Relaxed structures: LaAs

Biaxial strain was applied to LaAs in the (001) plane. Positive strain is tensile. The atoms and the rest of the lattice relaxed, so that the only stress is the imposed one.

LaAs (Fm-3m), -1.2% biaxial strain in the (001) plane, relaxed in PBE (VASP):
{"group": "I4/mmm", "cell": {"a": 4.326, "c": 6.216}, "sites": [["As", "2a", 0, 0, 0], ["La", "2b", 0, 0, 0.5]]}

LaAs (Fm-3m), -2.4% biaxial strain in the (001) plane, relaxed in PBE (VASP):
{"group": "I4/mmm", "cell": {"a": 4.274, "c": 6.239}, "sites": [["As", "2a", 0, 0, 0], ["La", "2b", 0, 0, 0.5]]}

LaAs (Fm-3m), -3.6% biaxial strain in the (001) plane, relaxed in PBE (VASP):
{"group": "I4/mmm", "cell": {"a": 4.221, "c": 6.262}, "sites": [["As", "2a", 0, 0, 0], ["La", "2b", 0, 0, 0.5]]}

LaAs (Fm-3m), -3.6% biaxial strain in the (001) plane, other dimensions held, relaxed in PBE (VASP):
{"group": "I4/mmm", "cell": {"a": 4.221, "c": 6.192}, "sites": [["As", "2a", 0, 0, 0], ["La", "2b", 0, 0, 0.5]]}
